Relaxed structures: Pt6Cu5Al

In Pt6Cu5Al, one Cu atom in 15 (site 3 of 3) was replaced by Mn, Co or Zn. All runs used one cell of 36 atoms, in which the atoms and the lattice relaxed.

Pt6Cu5Al (C2/m), relaxed in r2SCAN:
{"group": "C2/m", "cell": {"a": 3.948, "b": 11.815, "c": 6.969, "beta": 90.02}, "sites": [["Al", "2d", 0, 0.5, 0.5], ["Cu", "2b", 0, 0.5, 0], ["Cu", "4g", 0, 0.1636, 0], ["Cu", "4h", 0, 0.1718, 0.5], ["Pt", "4i", 0.0001, 0, 0.2595], ["Pt", "8j", 0.0001, 0.3339, 0.7509]]}

Pt6Cu5Al (C2/m), relaxed in PBEsol:
{"group": "C2/m", "cell": {"a": 3.924, "b": 11.742, "c": 6.959, "beta": 90.01}, "sites": [["Al", "2d", 0, 0.5, 0.5], ["Cu", "2b", 0, 0.5, 0], ["Cu", "4g", 0, 0.1637, 0], ["Cu", "4h", 0, 0.1715, 0.5], ["Pt", "4i", 0.0001, 0, 0.2581], ["Pt", "8j", 0.0001, 0.3336, 0.7514]]}

Pt6Cu5Al (C2/m), relaxed in r2SCAN+rVV10:
{"group": "C2/m", "cell": {"a": 3.935, "b": 11.778, "c": 6.933, "beta": 90.02}, "sites": [["Al", "2d", 0, 0.5, 0.5], ["Cu", "2b", 0, 0.5, 0], ["Cu", "4g", 0, 0.1637, 0], ["Cu", "4h", 0, 0.1717, 0.5], ["Pt", "4i", 0.0001, 0, 0.2589], ["Pt", "8j", 0.0001, 0.3338, 0.7511]]}

Pt6Cu5Al (C2/m), relaxed in HSE06:
{"group": "C2/m", "cell": {"a": 3.95, "b": 11.847, "c": 6.994, "beta": 90.03}, "sites": [["Al", "2d", 0, 0.5, 0.5], ["Cu", "2b", 0, 0.5, 0], ["Cu", "4g", 0, 0.1643, 0], ["Cu", "4h", 0, 0.1719, 0.5], ["Pt", "4i", 0.0002, 0, 0.2613], ["Pt", "8j", 0.0001, 0.3344, 0.7494]]}

Mn substituting for Cu (site 3 of 3) in Pt6Cu5Al (C2/m), 1 in 15, spin-polarized, relaxed in r2SCAN:
36
Lattice="3.9529 0 -6.9913 -5.9264 -5.9161 0.0016 -5.9264 5.9161 0.0016" pbc="T T T"
Cu -1.971 0.02 -6.977
Cu -0.016 1.934 -6.975
Cu -1.983 3.965 -6.987
Pt -3.942 -3.953 -5.257
Pt -1.971 -1.967 -5.263
Pt -5.929 -1.949 -5.265
Pt -7.899 0.002 -5.189
Pt -3.955 0.003 -5.187
Pt 0.003 -0.009 -5.17
Pt -5.923 1.965 -5.247
Pt -1.986 1.965 -5.226
Pt -3.949 3.947 -5.246
Mn -5.925 -3.863 -3.494
Cu -1.967 -3.886 -3.504
Cu -3.941 -2.013 -3.502
Al -5.925 0.004 -3.494
Al -2.003 -0.033 -3.494
Cu -3.957 2.03 -3.485
Cu -5.925 3.878 -3.494
Cu -1.983 3.903 -3.486
Al -3.921 5.883 -3.495
Pt -3.938 -3.951 -1.762
Pt -7.896 0.003 -1.8
Pt -3.952 0.002 -1.798
Pt -0.001 -0.009 -1.82
Pt -1.976 -1.969 -1.742
Pt -5.922 -1.949 -1.722
Pt -5.928 1.965 -1.74
Pt -1.983 1.963 -1.732
Pt -3.953 3.949 -1.726
Cu -5.909 -3.982 -0.013
Cu -3.942 -1.951 -0.002
Cu -7.902 -1.937 0.002
Cu -9.88 0.02 -0.011
Cu -1.975 -0.008 0.001
Cu -7.902 1.941 0.002

Mn substituting for Cu (site 3 of 3) in Pt6Cu5Al (C2/m), 1 in 15, spin-polarized, relaxed in PBEsol:
36
Lattice="3.9243 0 -6.979 -5.8843 -5.8754 0.0012 -5.8843 5.8754 0.0012" pbc="T T T"
Cu -1.952 0.014 -6.964
Cu -0.005 1.921 -6.965
Cu -1.964 3.943 -6.975
Pt -1.958 -1.959 -5.256
Pt -5.883 1.955 -5.25
Pt -3.92 -3.922 -5.23
Pt -5.886 -1.947 -5.247
Pt -7.842 0.003 -5.191
Pt -3.928 0.002 -5.195
Pt 0.004 -0.004 -5.158
Pt -1.964 1.955 -5.214
Pt -3.922 3.919 -5.247
Cu -1.947 -3.863 -3.492
Mn -5.884 -3.836 -3.488
Cu -3.916 -1.995 -3.493
Al -5.884 0.012 -3.488
Al -1.992 -0.034 -3.491
Cu -3.936 2.013 -3.485
Cu -5.884 3.848 -3.488
Cu -1.967 3.88 -3.483
Al -3.89 5.842 -3.486
Pt -3.919 -3.921 -1.763
Pt -7.84 0.002 -1.781
Pt -3.925 0.003 -1.785
Pt -0.002 -0.004 -1.82
Pt -1.961 -1.957 -1.73
Pt -5.882 -1.947 -1.729
Pt -5.884 1.955 -1.726
Pt -1.963 1.953 -1.747
Pt -3.925 3.917 -1.721
Cu -5.878 -3.954 -0.012
Cu -7.846 -1.935 0.002
Cu -3.919 -1.932 -0.002
Cu -9.815 0.014 -0.012
Cu -1.961 0.004 0
Cu -7.846 1.929 0.002

Mn substituting for Cu (site 3 of 3) in Pt6Cu5Al (C2/m), 1 in 15, spin-polarized, relaxed in r2SCAN+rVV10:
36
Lattice="3.9401 0 -6.9543 -5.9075 -5.8976 0.0014 -5.9075 5.8976 0.0014" pbc="T T T"
Cu -1.977 3.952 -6.95
Cu -1.965 0.019 -6.94
Cu -0.015 1.929 -6.939
Pt -3.929 -3.939 -5.23
Pt -1.965 -1.962 -5.237
Pt -5.91 -1.945 -5.239
Pt -7.873 0.002 -5.167
Pt -3.943 0.003 -5.164
Pt -5.904 1.961 -5.222
Pt -1.979 1.96 -5.2
Pt -3.937 3.934 -5.221
Pt 0.003 -0.009 -5.147
Mn -5.907 -3.852 -3.475
Cu -1.961 -3.875 -3.485
Cu -3.929 -2.005 -3.484
Al -5.907 0.004 -3.475
Al -1.997 -0.033 -3.476
Cu -3.945 2.022 -3.467
Cu -5.907 3.867 -3.475
Cu -1.977 3.892 -3.468
Al -3.908 5.865 -3.476
Pt -3.926 -3.938 -1.752
Pt -7.871 0.003 -1.786
Pt -3.94 0.002 -1.784
Pt -0.001 -0.009 -1.807
Pt -1.969 -1.964 -1.731
Pt -5.904 -1.945 -1.711
Pt -5.909 1.961 -1.729
Pt -1.977 1.958 -1.722
Pt -3.941 3.936 -1.715
Cu -5.891 -3.969 -0.013
Cu -7.877 -1.932 0.002
Cu -3.929 -1.945 -0.002
Cu -9.849 0.019 -0.011
Cu -1.969 -0.007 0
Cu -7.877 1.936 0.002

Co substituting for Cu (site 3 of 3) in Pt6Cu5Al (C2/m), 1 in 15, spin-polarized, relaxed in r2SCAN:
36
Lattice="3.9444 0 -6.9838 -5.9149 -5.9089 0.001 -5.9149 5.9089 0.001" pbc="T T T"
Cu -1.964 0.003 -6.976
Cu 0.005 1.933 -6.979
Cu -1.97 3.974 -6.981
Pt -5.915 1.963 -5.254
Pt -3.946 -3.947 -5.226
Pt -5.915 -1.962 -5.237
Pt -1.97 -1.966 -5.25
Pt -7.885 0.004 -5.179
Pt -3.946 0.002 -5.184
Pt 0.003 -0.001 -5.157
Pt -1.966 1.962 -5.223
Pt -3.942 3.944 -5.249
Co -5.914 -3.863 -3.491
Cu -1.96 -3.881 -3.491
Cu -3.935 -2.014 -3.492
Al -5.914 0.012 -3.491
Al -1.988 -0.021 -3.494
Cu -3.954 2.028 -3.492
Cu -5.914 3.867 -3.491
Cu -1.978 3.895 -3.49
Al -3.926 5.888 -3.488
Pt -3.948 -3.947 -1.759
Pt -7.882 0.002 -1.797
Pt -3.944 0.004 -1.802
Pt -0.002 -0.001 -1.826
Pt -1.968 1.962 -1.756
Pt -5.914 -1.962 -1.744
Pt -1.972 -1.965 -1.733
Pt -5.914 1.963 -1.728
Pt -3.944 3.943 -1.732
Cu -5.919 -3.976 -0.003
Cu -7.887 -1.943 0.001
Cu -3.944 -1.935 -0.001
Cu -9.865 0.003 -0.006
Cu -1.972 0.006 0
Cu -7.887 1.936 0.001

Co substituting for Cu (site 3 of 3) in Pt6Cu5Al (C2/m), 1 in 15, spin-polarized, relaxed in PBEsol:
36
Lattice="3.9137 0 -6.9874 -5.8696 -5.8607 0.0006 -5.8696 5.8607 0.0006" pbc="T T T"
Cu -1.96 -3.943 -6.986
Cu -1.952 0.001 -6.985
Pt -1.956 -1.951 -5.254
Pt -5.869 1.951 -5.256
Pt -3.912 3.91 -5.256
Pt -3.921 -3.911 -5.233
Pt -5.869 -1.959 -5.239
Pt -7.825 0.002 -5.187
Pt -3.915 0.001 -5.191
Pt 0.001 0.003 -5.173
Pt -1.949 1.949 -5.232
Co -5.869 -3.839 -3.493
Cu -1.948 -3.85 -3.493
Cu -3.913 -2.005 -3.494
Al -5.869 0.012 -3.493
Al -1.962 -0.009 -3.494
Cu -3.921 2.011 -3.493
Cu -5.869 3.844 -3.493
Cu -1.956 3.856 -3.493
Al -3.906 5.851 -3.492
Pt -3.92 -3.911 -1.755
Pt -7.823 0.001 -1.795
Pt -3.914 0.002 -1.799
Pt -0.001 0.003 -1.814
Pt -1.948 1.949 -1.753
Pt -5.869 -1.959 -1.747
Pt -1.957 -1.951 -1.731
Pt -5.869 1.951 -1.729
Pt -3.913 3.909 -1.732
Cu -7.826 -1.925 0.001
Cu -3.916 -1.918 0
Cu -9.786 0.001 -0.001
Cu -1.957 0.006 0
Cu -7.826 1.919 0.001
Cu -3.909 1.917 -0.001
Cu -5.867 3.942 0.001

Co substituting for Cu (site 3 of 3) in Pt6Cu5Al (C2/m), 1 in 15, spin-polarized, relaxed in r2SCAN+rVV10:
36
Lattice="3.9317 0 -6.9488 -5.8959 -5.8893 0.0009 -5.8959 5.8893 0.0009" pbc="T T T"
Cu -1.959 0.003 -6.942
Cu 0.004 1.928 -6.945
Cu -1.964 3.959 -6.946
Pt -3.934 -3.932 -5.204
Pt -5.896 -1.957 -5.213
Pt -1.963 -1.96 -5.225
Pt -7.86 0.003 -5.157
Pt -3.933 0.002 -5.161
Pt -5.895 1.958 -5.227
Pt -1.96 1.957 -5.2
Pt -3.93 3.93 -5.224
Pt 0.003 -0.001 -5.138
Co -5.895 -3.854 -3.473
Cu -1.955 -3.869 -3.474
Cu -3.923 -2.007 -3.475
Al -5.895 0.011 -3.473
Al -1.979 -0.019 -3.476
Cu -3.94 2.02 -3.473
Cu -5.895 3.857 -3.473
Cu -1.972 3.882 -3.472
Al -3.915 5.871 -3.471
Pt -7.858 0.002 -1.786
Pt -3.931 0.003 -1.79
Pt -0.002 -0.001 -1.81
Pt -3.934 -3.932 -1.747
Pt -5.895 -1.957 -1.733
Pt -1.965 -1.96 -1.723
Pt -5.896 1.958 -1.72
Pt -1.961 1.957 -1.743
Pt -3.932 3.929 -1.722
Cu -5.899 -3.962 -0.002
Cu -7.861 -1.936 0.001
Cu -3.931 -1.93 -0.001
Cu -9.832 0.003 -0.005
Cu -1.965 0.005 0
Cu -7.861 1.93 0.001

Zn substituting for Cu (site 3 of 3) in Pt6Cu5Al (C2/m), 1 in 15, relaxed in r2SCAN:
36
Lattice="3.9555 0 -6.9681 -5.9294 -5.9198 0.0023 -5.9294 5.9198 0.0023" pbc="T T T"
Cu -1.967 0.009 -6.956
Cu -0.002 1.936 -6.955
Cu -1.978 3.977 -6.965
Pt -3.946 -3.957 -5.224
Pt -5.929 -1.956 -5.236
Pt -1.973 -1.969 -5.239
Pt -7.902 0.002 -5.167
Pt -3.956 0.002 -5.171
Pt -5.928 1.968 -5.234
Pt -1.98 1.964 -5.214
Pt -3.95 3.952 -5.231
Pt 0.003 -0.002 -5.14
Zn -5.928 -3.86 -3.481
Cu -1.968 -3.889 -3.485
Cu -3.939 -2.014 -3.485
Al -5.928 0.007 -3.481
Al -2.006 -0.032 -3.485
Cu -3.959 2.031 -3.48
Cu -5.928 3.878 -3.481
Cu -1.988 3.906 -3.479
Al -3.921 5.888 -3.479
Pt -3.947 -3.956 -1.751
Pt -7.9 0.002 -1.791
Pt -3.954 0.002 -1.795
Pt -0.001 -0.002 -1.827
Pt -5.927 -1.956 -1.726
Pt -1.976 -1.968 -1.733
Pt -5.928 1.968 -1.729
Pt -1.981 1.962 -1.74
Pt -3.953 3.95 -1.725
Cu -5.925 -3.984 -0.009
Cu -7.906 -1.945 0.003
Cu -3.949 -1.942 0
Cu -9.889 0.009 -0.007
Cu -1.976 -0.001 0.001
Cu -7.906 1.943 0.003

Zn substituting for Cu (site 3 of 3) in Pt6Cu5Al (C2/m), 1 in 15, relaxed in PBEsol:
36
Lattice="3.9316 0 -6.9548 -5.8941 -5.884 0.0019 -5.8941 5.884 0.0019" pbc="T T T"
Cu -1.955 0.009 -6.942
Cu -0.003 1.924 -6.942
Pt -3.922 -3.931 -5.22
Pt -1.962 -1.961 -5.234
Pt -5.895 -1.946 -5.234
Pt -7.855 0.002 -5.168
Pt -3.933 0.002 -5.172
Pt -5.893 1.959 -5.227
Pt -1.969 1.956 -5.209
Pt -3.927 3.925 -5.224
Pt 0.004 -0.003 -5.139
Cu -1.957 -3.869 -3.479
Zn -5.893 -3.837 -3.475
Cu -3.918 -2 -3.48
Al -9.791 -0.031 -3.47
Al -5.893 0.004 -3.475
Al -1.995 -0.031 -3.479
Cu -3.935 2.015 -3.473
Cu -5.893 3.858 -3.475
Cu -1.974 3.884 -3.471
Pt -7.853 0.002 -1.777
Pt -3.931 0.002 -1.782
Pt -0.001 -0.003 -1.814
Pt -3.923 -3.928 -1.743
Pt -1.965 -1.959 -1.728
Pt -5.891 -1.946 -1.716
Pt -5.893 1.959 -1.723
Pt -1.97 1.953 -1.732
Pt -3.93 3.923 -1.718
Cu -5.889 -3.96 -0.009
Cu -7.859 -1.934 0.003
Cu -3.923 -1.931 0.001
Cu -9.831 0.01 -0.008
Cu -1.965 -0.003 0.001
Cu -7.859 1.933 0.003
Cu -5.9 3.953 0.002

Zn substituting for Cu (site 3 of 3) in Pt6Cu5Al (C2/m), 1 in 15, relaxed in r2SCAN+rVV10:
36
Lattice="3.9432 0 -6.9292 -5.9113 -5.9019 0.002 -5.9113 5.9019 0.002" pbc="T T T"
Cu -1.961 0.009 -6.917
Cu -0.002 1.93 -6.917
Cu -1.973 3.965 -6.926
Pt -3.934 -3.944 -5.197
Pt -5.911 -1.951 -5.209
Pt -1.968 -1.965 -5.212
Pt -5.91 1.963 -5.206
Pt -1.974 1.959 -5.187
Pt -3.939 3.939 -5.204
Pt -7.878 0.002 -5.143
Pt -3.944 0.002 -5.147
Pt 0.003 -0.003 -5.116
Zn -5.91 -3.851 -3.462
Cu -1.962 -3.878 -3.465
Cu -3.928 -2.007 -3.466
Al -5.91 0.006 -3.462
Al -2 -0.031 -3.466
Cu -3.947 2.023 -3.46
Cu -5.91 3.868 -3.462
Cu -1.981 3.895 -3.459
Al -3.909 5.871 -3.46
Pt -7.876 0.002 -1.777
Pt -3.942 0.002 -1.781
Pt -0.001 -0.003 -1.812
Pt -3.935 -3.943 -1.739
Pt -5.909 -1.951 -1.715
Pt -1.97 -1.963 -1.722
Pt -5.91 1.963 -1.718
Pt -1.975 1.958 -1.728
Pt -3.941 3.937 -1.714
Cu -5.907 -3.972 -0.009
Cu -7.882 -1.94 0.003
Cu -3.936 -1.937 0
Cu -9.859 0.009 -0.007
Cu -1.97 -0.002 0.001
Cu -7.882 1.938 0.003

Zn substituting for Cu (site 3 of 3) in Pt6Cu5Al (C2/m), 1 in 15, relaxed in HSE06:
36
Lattice="3.9635 0 -6.9824 -5.9399 -5.938 0.003 -5.9399 5.938 0.003" pbc="T T T"
Cu -1.97 0.006 -6.969
Cu 0.002 1.95 -6.969
Cu -1.979 3.984 -6.978
Pt -3.953 -3.976 -5.22
Pt -5.939 -1.956 -5.232
Pt -1.977 -1.969 -5.239
Pt -7.916 0.003 -5.164
Pt -3.964 0.002 -5.169
Pt -5.939 1.966 -5.236
Pt -1.982 1.963 -5.214
Pt -3.957 3.971 -5.234
Pt 0.003 -0.001 -5.134
Zn -5.938 -3.868 -3.487
Cu -1.969 -3.899 -3.49
Cu -3.944 -2.021 -3.491
Al -5.938 0.011 -3.487
Al -2.012 -0.035 -3.492
Cu -3.968 2.039 -3.487
Cu -5.938 3.886 -3.487
Cu -1.992 3.917 -3.486
Al -3.924 5.903 -3.485
Pt -3.954 -3.975 -1.764
Pt -7.913 0.002 -1.805
Pt -3.961 0.003 -1.81
Pt 0 -0.001 -1.846
Pt -1.983 1.962 -1.757
Pt -5.937 -1.956 -1.743
Pt -1.979 -1.967 -1.744
Pt -5.938 1.966 -1.738
Pt -3.96 3.969 -1.738
Cu -5.938 -3.988 -0.009
Cu -7.92 -1.96 0.004
Cu -3.957 -1.954 0.001
Cu -9.907 0.006 -0.006
Cu -1.98 0.001 0.001
Cu -7.92 1.956 0.004
